Sc3ZnO (Cmcm)

The starting structure is a calculated one from the Open Quantum Materials Database.

Structure relaxed by r2SCAN in a DFT program. Relaxed separately: the hybrid HSE06, PBEsol and the machine-learned potential MACE-MPA-0.

Computing times, on virtual CPUs of a shared Intel Xeon server
Method | k-points | One run
r2SCAN | 10×10×4 | 3.1 min on 1 CPU
PBEsol | 10×10×4 | 2 min on 1 CPU
r2SCAN (second run) | 10×10×4 | 79 s on 1 CPU
HSE06 | 10×10×4 | 1.7 min on 8 CPUs
MACE-MPA-0 | n/a | under 1 s on 1 CPU
One run is the wall time to compute the 10-atom cell from scratch, at fixed geometry with those k-points, plus any analysis of its bands, orbitals and charges, which differs between methods.

HSE06 tends to make a metal's bands too wide and its moments too large, so a GGA is often nearer to measurement. The density of states is a broadened average over interpolated bands, and can be 20% or more from the value at the Fermi level itself.

data_Sc3ZnO
_symmetry_space_group_name_H-M 'Cmcm'
_symmetry_Int_Tables_number 63
_cell_length_a 3.327
_cell_length_b 11.443
_cell_length_c 8.725
_cell_angle_alpha 90
_cell_angle_beta 90
_cell_angle_gamma 90
loop_
_atom_site_label
_atom_site_fract_x
_atom_site_fract_y
_atom_site_fract_z
O1 0 0 0
Sc1 0 0.0497 0.75
Sc2 0 0.6262 0.0525
Zn1 0 0.2555 0.25

Formation energy (eV/atom): r2SCAN gives −1.509, HSE06 gives −1.431, PBEsol gives −1.442, MACE-MPA-0 gives −1.411
Volume per atom (Å³): r2SCAN gives 16.61, HSE06 gives 16.75, PBEsol gives 16.13, MACE-MPA-0 gives 16.86
Bulk modulus (GPa): MACE-MPA-0 gives 93
Density of states at E_F (states/eV per atom): r2SCAN gives 0.50, HSE06 gives 0.33, PBEsol gives 0.60
Highest phonon at Γ (cm⁻¹): PBEsol gives 409, MACE-MPA-0 gives 331

It has no band gap in r2SCAN, and the states at the Fermi level are mainly Sc d. It has none in HSE06 either.

At 0 K, PBEsol finds no imaginary vibration at the zone centre.